Crystal record: ZrTiAlB (P-3m1)

ZrTiAlB was built from ZrTiAlC (P-3m1; itself made from Ti2AlC by substitution) by replacing C by B.

The geometry is from PBEsol (our DFT code, 420 eV cutoff) under symmetry constraints. Values from the machine-learned potential PET-MAD-S 1.6, r2SCAN (our DFT code) and rVV10 (VASP) follow a separate relaxation.

Computing times, on virtual CPUs of a shared Intel Xeon (Granite Rapids) server
Method | k-points | One run
PBEsol (our DFT code) | 14×14×3 | 57 s on 1 CPU
rVV10 (VASP) | 14×14×3 | not given
r2SCAN (our DFT code) | 14×14×3 | 37 s on 1 CPU
PET-MAD-S 1.6 | n/a | under 1 s on 1 CPU
One run is the wall time to compute the 8-atom cell from scratch, at fixed geometry with those k-points, plus any analysis of its bands, orbitals and charges, which differs between methods.

The density of states is a broadened average over interpolated bands, and can be 20% or more from the value at the Fermi level itself.

The crystal is trigonal (P-3m1). Its primitive cell in fractional coordinates:
a, b, c = 3.256, 3.256, 14.322 Å; α, β, γ = 90°, 90°, 120°
B 0 0 0
B 0 0 0.5
Al 0.3333 0.6667 0.7364
Al 0.6667 0.3333 0.2636
Ti 0.6667 0.3333 0.5811
Ti 0.3333 0.6667 0.4189
Zr 0.3333 0.6667 0.0959
Zr 0.6667 0.3333 0.9041

Property | PBEsol | PET-MAD-S 1.6 | r2SCAN | rVV10
Formation energy (eV/atom) | −0.325 | −0.357 | −0.360 | −0.279
Volume per atom (Å³) | 16.44 | 16.72 | 16.89 | 16.99
Bulk modulus (GPa) | 104 | 89 | 103 | n/a
Density of states at E_F (states/eV per atom) | 0.89 | n/a | 0.75 | 0.88
Shear modulus (GPa) | 54 | 57 | 63 | n/a
Debye temperature from elasticity (K) | 454 | 465 | 488 | n/a
Highest phonon at Γ (cm⁻¹) | 565 | 564 | 557 | n/a

It has no band gap in PBEsol, and the states at the Fermi level are mainly Ti d and Zr d.

At 0 K, PBEsol finds no imaginary vibration in a supercell of 144 atoms, though PET-MAD-S 1.6 finds it unstable, with imaginary vibration in a supercell of 32 atoms (down to 64i cm⁻¹).